KHfTe2 (R3m)

KHfTe2 was derived from KZrTe2 (R3m) by replacing Zr by Hf.

r2SCAN: meta-GGA DFT (our DFT code), gave the structure
HSE06: hybrid DFT (our DFT code), relaxed for itself
PBEsol: plane-wave DFT (our DFT code), relaxed for itself
PET-OMat-S: machine-learned potential, relaxed for itself

Computing times, on virtual CPUs of a shared AMD EPYC server
Method | k-points | One run
r2SCAN (our DFT code) | 11×11×11 | 1.8 min on 1 CPU
PBEsol (our DFT code) | 11×11×11 | 60 s on 1 CPU
TPSS (VASP) | 11×11×11 | not given
TM (VASP) | 11×11×11 | not given
HSE06 (our DFT code) | 9×9×9 | 78 s on 8 CPUs
PET-OMat-S | n/a | under 1 s on 1 CPU
One run is the wall time to compute the 4-atom cell from scratch, at fixed geometry with those k-points, plus any analysis of its bands, orbitals and charges, which differs between methods.

The Fermi velocity is from interpolated bands, which at times puts it 10 to 20% too low. HSE06 tends to make a metal's bands too wide and its moments too large, so a GGA is often nearer to measurement. The density of states is a broadened average over interpolated bands, and can be 20% or more from the value at the Fermi level itself.

The crystal is trigonal, R3m (No. 160, hexagonal axes), with a = 4.133 Å, c = 25.277 Å. Its sites are K 3a (0, 0, 0.0000); Hf 3a (0, 0, 0.8317); Te 3a (0, 0, 0.4316), 3a (0, 0, 0.2323).

Formation energy (eV/atom): r2SCAN gives −1.044, HSE06 gives −1.006, PBEsol gives −0.880, PET-OMat-S gives −0.876
Volume per atom (Å³): r2SCAN gives 31.16, HSE06 gives 30.97, PBEsol gives 29.85, PET-OMat-S gives 31.60
Bulk modulus (GPa): r2SCAN gives 38, PBEsol gives 38, PET-OMat-S gives 33
Density of states at E_F (states/eV per atom): r2SCAN gives 0.52, HSE06 gives 0.44, PBEsol gives 0.48
Shear modulus (GPa): r2SCAN gives 22, PBEsol gives 21, PET-OMat-S gives 18
Debye temperature from elasticity (K): r2SCAN gives 196, PBEsol gives 192, PET-OMat-S gives 179
Highest phonon at Γ (cm⁻¹): HSE06 gives 183, PBEsol gives 184, PET-OMat-S gives 170
Mean Fermi velocity (10⁵ m/s): r2SCAN gives 4.4, HSE06 gives 5.3, PBEsol gives 4.7

It has no band gap in r2SCAN, and the states at the Fermi level are mainly Hf d. It has none in HSE06 either.

At 0 K, PBEsol finds no imaginary vibration at the zone centre.